Crystal record: MgScTi (P4/nmm)

This crystal was modelled from MgScZr (P4/nmm) by replacing Zr by Ti.

How was it computed?
The geometry is from r2SCAN (our DFT code, 500 eV cutoff) under symmetry constraints. Values from the hybrid HSE06 (our DFT code) follow a separate relaxation.

Computing times, on virtual CPUs of a shared AMD EPYC server
Method | k-points | One run
r2SCAN (our DFT code) | 12×12×3 | 49 s on 1 CPU
r2SCAN+rVV10 (our DFT code) | 12×12×3 | 30 s on 1 CPU
r2SCAN-L (VASP) | 12×12×3 | not given
HISS (our DFT code) | 10×10×3 | 71 s on 4 CPUs
HSE06 (our DFT code) | 10×10×3 | 61 s on 4 CPUs
PBEsol+DMFT (w2dynamics) | 12×12×4 | not given
One run is the wall time to compute the 6-atom cell from scratch, at fixed geometry with those k-points, plus any analysis of its bands, orbitals and charges, which differs between methods. DMFT's k-points and times are for primitive cells, which can have fewer atoms, and one run covers its bands and all the iterations of its loop.

The plasma energy is the unscreened one, from the bands' slopes on the Fermi surface, which was sampled on a fine grid of its own, and not on the k-mesh. It is not the plasmon's energy, which is shifted by transitions between bands. Among metals that have been measured, Drude fits to optical data mostly come within 10% of such values for simple and noble metals. They are up to about 40% lower for transition metals and their compounds, and lower still for strongly correlated ones. The mean over directions is a root mean square, and can be far from the value in any one direction: here the values in the basal plane and along c differ by a factor of up to 1.8. The product ρλ of resistivity and mean free path follows from the Fermi surface alone, which was sampled on a fine grid of its own, and not on the k-mesh. It assumes one mean free path λ for all electrons, and gives neither ρ nor λ by itself. The smaller it is, the less resistivity a thin film's or wire's surfaces add. As a guide to real films it is rough: among metals that have been measured, fits to resistivity against thickness match it for some, and are larger for most, at times tenfold. The mean over directions is a harmonic one, and can be far from the value in any one direction: here the values in the basal plane and along c differ by a factor of up to 2.7. HSE06 tends to make a metal's bands too wide and its moments too large, so a GGA is often nearer to measurement.

Where are the atoms?
The crystal is tetragonal (P4/nmm). Its primitive cell in fractional coordinates:
a, b, c = 3.138, 3.138, 12.875 Å; α, β, γ = 90°, 90°, 90°
Mg 0.5 0 0.585
Mg 0 0.5 0.415
Sc 0.5 0 0.2317
Sc 0 0.5 0.7683
Ti 0.5 0 0.9283
Ti 0 0.5 0.0717

What does the calculation predict?
Formation energy (eV/atom): r2SCAN gives 0.029, HSE06 gives 0.045
Volume per atom (Å³): r2SCAN gives 21.13, HSE06 gives 21.19
Drude plasma energy (mean over directions), in eV: r2SCAN gives 3.14
Resistivity times mean free path, ρλ (mean over directions), in 10⁻¹⁶ Ω m²: r2SCAN gives 15.9

It has no band gap in r2SCAN, and the states at the Fermi level are mainly Ti d and Sc d. It has none in HISS or HSE06 either. Dynamical mean-field theory (PBEsol+DMFT in w2dynamics; U = 3.7 eV and J = 0.57 eV on Ti d) describes the paramagnet at 600 K. Such results depend on U and J. The paramagnet is a Fermi liquid. It has a mass enhancement of 1.1 and no large unscreened d moment.

What is known of its stability?
At 0 K, PBEsol in our DFT code finds an imaginary vibration in a supercell of 300 atoms, which may only come from too few k-points, though PBEsol in the program VASP finds no imaginary vibration at the zone centre. In r2SCAN it is unstable against its elements.